Computed properties of RbSbF4 (C2)

RbSbF4 was modelled from CsAsF4 (C2) by replacing As by Sb, then replacing Cs by Rb.

How was it computed?
r2SCAN: meta-GGA DFT (VASP), gave the structure
HSE06: hybrid DFT (VASP), at the r2SCAN geometry
PBEsol: plane-wave DFT (GPAW), relaxed for itself
SevenNet-0: machine-learned potential, relaxed for itself

Computing times, on virtual CPUs of a shared Intel Xeon server
Method | k-points | One run
r2SCAN (VASP) | 6×6×4 | not given
PBEsol (GPAW) | 6×6×4 | 94 s on 2 CPUs
mBJ (VASP) | 6×6×4 | not given
mTASK (VASP) | 6×6×4 | not given
DSH (VASP) | 4×4×2 | not given
HSE06 (VASP) | 4×4×3 | not given
HSE06+BSE (VASP) | 5×5×3 | not given
SevenNet-0 | n/a | under 1 s on 1 CPU
One run is the wall time to compute the 6-atom cell from scratch, at fixed geometry with those k-points, plus any analysis of its bands, orbitals and charges, which differs between methods. One run of DSH (VASP) leaves out the run for its permittivity. Semilocal runs correct the energies, forces and stresses of HSE06 (VASP) for a coarse k-mesh, and a single run's time leaves them out. The time of a method with +BSE in its name includes its semilocal bands and screening, but not the run whose gap it borrows.

Spin-orbit coupling is left out of the properties listed below, though the crystal holds Sb. The HSE06 k-mesh is coarse, which can put its gap about 0.05 eV off.

Where are the atoms?
The crystal is monoclinic (C2). Its primitive cell in fractional coordinates:
a, b, c = 4.557, 4.557, 6.568 Å; α, β, γ = 104.18°, 104.18°, 62.25°
F 0.6087 0.6408 0.8195
F 0.3592 0.3913 0.1805
F 0.4079 0.9023 0.4512
F 0.0977 0.5921 0.5488
Sb 0.5562 0.4438 0.5
Rb 0.0115 0.9885 0

Rb has 8 F at 2.82 to 3.08 Å; Sb has 4 F at 1.96 to 2.07 Å.

What is known of its stability?
At 0 K, PBEsol finds no imaginary vibration at the zone centre.

What does the calculation predict?
Property | r2SCAN | HSE06 | PBEsol | SevenNet-0
Band gap (eV) | 4.83 | 5.71 | 4.32 | n/a
Formation energy (eV/atom) | −2.746 | n/a | −2.533 | −2.541
Volume per atom (Å³) | 19.28 | n/a | 19.38 | 20.99
Bulk modulus (GPa) | 20 | n/a | 18 | 12
Harmonic-mean electron mass (m_e) | 1.411 | 1.335 | 1.534 | n/a
Shear modulus (GPa) | 8 | n/a | 7 | 6

In r2SCAN the valence edge is mainly F p and Sb s; the conduction edge is mainly Sb p and F p. The hybrid DSH in the program VASP disagrees on the band gap, giving 8.09 eV. Excitons were added by the Bethe-Salpeter equation (HSE06+BSE, in VASP), on PBEsol bands moved rigidly to the gap of HSE06. In tests, such excitons' binding energies lay up to 35% above those of published calculations. The ions are held still. In a polar crystal their screening weakens the real binding, at times severalfold if it is well under 1 eV. The equation's k-mesh and limited bands can put its refractive index 5% off, or 10% near the absorption edge. HSE06's gap is often 1 to 3 eV too narrow in a wide-gap crystal, and about 1 eV in a thin film, which puts the excitons too low by as much, and an index up to 15% too high. In HSE06+BSE, the lowest direct exciton's binding energy is 1.73 eV, the lowest bright exciton's energy is 4.02 eV and the mean refractive index at 589 nm is 1.71. The binding energy counts from the smallest direct gap, and that exciton is bright.